Relaxed structures: Ta2Nb3Ru

Films of Ta2Nb3Ru with (010) faces were cut to different thicknesses. Each has the bulk's composition, and bare surfaces. Indices refer to the conventional cell of the ordered crystal (Cmmm). On the cubic axes of the simpler crystal in which Ru and Ta aren't told apart, (010) is of the type {110}. The in-plane lattice was held at the bulk's, and all atoms relaxed.

Ta2Nb3Ru (Cmmm), relaxed in PBEsol (VASP):
{"group": "Cmmm", "cell": {"a": 4.544, "b": 13.615, "c": 6.502}, "sites": [["Nb", "4l", 0, 0.5, 0.2547], ["Nb", "8n", 0, 0.1686, 0.2564], ["Ru", "4j", 0, 0.3323, 0.5], ["Ta", "2a", 0, 0, 0], ["Ta", "2d", 0, 0, 0.5], ["Ta", "4i", 0, 0.3326, 0]]}

The (010) surface of Ta2Nb3Ru (Cmmm), 6.8 Å film, relaxed in r2SCAN (VASP):
12
Lattice="6.5698 0 0 0 4.5753 0 0 0 17.5919" pbc="T T F"
Ta 0 0 6.536
Nb 1.692 2.288 6.499
Nb 4.877 2.288 6.499
Ru 3.285 0 6.726
Nb 1.64 0 8.796
Nb 4.93 0 8.796
Ta 0 2.288 8.796
Ta 3.285 2.288 8.796
Ru 3.285 0 10.866
Ta 0 0 11.056
Nb 1.692 2.288 11.093
Nb 4.877 2.288 11.093

The (010) surface of Ta2Nb3Ru (Cmmm), 6.8 Å film, relaxed in PBEsol (VASP):
12
Lattice="6.5019 0 0 0 4.5441 0 0 0 17.5919" pbc="T T F"
Ta 0 0 6.54
Nb 1.674 2.272 6.519
Nb 4.827 2.272 6.519
Ru 3.251 0 6.741
Nb 1.619 0 8.796
Nb 4.883 0 8.796
Ta 0 2.272 8.796
Ta 3.251 2.272 8.796
Ru 3.251 0 10.851
Ta 0 0 11.052
Nb 1.674 2.272 11.073
Nb 4.827 2.272 11.073

The (010) surface of Ta2Nb3Ru (Cmmm), 13.6 Å film, relaxed in r2SCAN (VASP):
24
Lattice="6.5698 0 0 0 4.5753 0 0 0 24.3996" pbc="T T F"
Ta 0 0 6.546
Nb 1.702 2.288 6.471
Nb 4.868 2.288 6.471
Ru 3.285 0 6.693
Ta 0 2.288 8.73
Nb 1.661 0 8.763
Nb 4.909 0 8.763
Ta 3.285 2.288 8.762
Ta 0 0 11.061
Ru 3.285 0 11.073
Nb 1.687 2.288 11.087
Nb 4.882 2.288 11.087
Nb 1.687 0 13.312
Nb 4.882 0 13.312
Ta 0 2.288 13.339
Ru 3.285 2.288 13.326
Ta 3.285 0 15.637
Nb 1.661 2.288 15.637
Nb 4.909 2.288 15.637
Ta 0 0 15.669
Ru 3.285 2.288 17.707
Nb 1.702 0 17.929
Nb 4.868 0 17.929
Ta 0 2.288 17.853

The (010) surface of Ta2Nb3Ru (Cmmm), 13.6 Å film, relaxed in PBEsol (VASP):
24
Lattice="6.5019 0 0 0 4.5441 0 0 0 24.3996" pbc="T T F"
Nb 1.682 2.272 6.52
Nb 4.82 2.272 6.52
Ta 0 0 6.576
Ru 3.251 0 6.734
Nb 1.64 0 8.789
Nb 4.862 0 8.789
Ta 0 2.272 8.76
Ta 3.251 2.272 8.792
Ta 0 0 11.067
Ru 3.251 0 11.085
Nb 1.666 2.272 11.096
Nb 4.836 2.272 11.096
Nb 1.666 0 13.304
Nb 4.836 0 13.304
Ta 0 2.272 13.333
Ru 3.251 2.272 13.315
Ta 0 0 15.64
Ta 3.251 0 15.608
Nb 1.64 2.272 15.61
Nb 4.862 2.272 15.61
Ru 3.251 2.272 17.665
Ta 0 2.272 17.824
Nb 1.682 0 17.88
Nb 4.82 0 17.88

The (010) surface of Ta2Nb3Ru (Cmmm), 20.4 Å film, relaxed in r2SCAN (VASP):
36
Lattice="6.5698 0 0 0 4.5753 0 0 0 31.2074" pbc="T T F"
Nb 1.701 2.288 6.447
Nb 4.869 2.288 6.447
Ta 0 0 6.521
Ru 3.285 0 6.668
Nb 1.663 0 8.738
Nb 4.907 0 8.738
Ta 0 2.288 8.7
Ta 3.285 2.288 8.734
Ta 0 0 11.031
Ru 3.285 0 11.039
Nb 1.689 2.288 11.053
Nb 4.881 2.288 11.053
Nb 1.689 0 13.278
Nb 4.881 0 13.278
Ta 0 2.288 13.301
Ru 3.285 2.288 13.292
Ta 0 0 15.604
Ta 3.285 0 15.604
Nb 1.677 2.288 15.604
Nb 4.893 2.288 15.604
Nb 1.689 0 17.929
Nb 4.881 0 17.929
Ta 0 2.288 17.907
Ru 3.285 2.288 17.915
Ta 0 0 20.176
Ru 3.285 0 20.168
Nb 1.689 2.288 20.155
Nb 4.881 2.288 20.155
Nb 1.663 0 22.469
Nb 4.907 0 22.469
Ta 0 2.288 22.507
Ta 3.285 2.288 22.474
Ru 3.285 0 24.539
Ta 0 0 24.686
Nb 1.701 2.288 24.761
Nb 4.869 2.288 24.761

The (010) surface of Ta2Nb3Ru (Cmmm), 20.4 Å film, relaxed in PBEsol (VASP):
36
Lattice="6.5019 0 0 0 4.5441 0 0 0 31.2074" pbc="T T F"
Nb 1.681 2.272 6.513
Nb 4.821 2.272 6.513
Ta 0 0 6.571
Ru 3.251 0 6.726
Nb 1.641 0 8.786
Nb 4.861 0 8.786
Ta 0 2.272 8.751
Ta 3.251 2.272 8.783
Ta 0 0 11.062
Ru 3.251 0 11.075
Nb 1.665 2.272 11.086
Nb 4.837 2.272 11.086
Nb 1.667 0 13.299
Nb 4.835 0 13.299
Ta 0 2.272 13.323
Ru 3.251 2.272 13.311
Ta 0 0 15.604
Ta 3.251 0 15.604
Nb 1.656 2.272 15.604
Nb 4.846 2.272 15.604
Nb 1.667 0 17.909
Nb 4.835 0 17.909
Ta 0 2.272 17.885
Ru 3.251 2.272 17.897
Ta 0 0 20.145
Ru 3.251 0 20.133
Nb 1.665 2.272 20.121
Nb 4.837 2.272 20.121
Nb 1.641 0 22.422
Nb 4.861 0 22.422
Ta 3.251 2.272 22.424
Ta 0 2.272 22.456
Ru 3.251 0 24.481
Ta 0 0 24.636
Nb 1.681 2.272 24.695
Nb 4.821 2.272 24.695
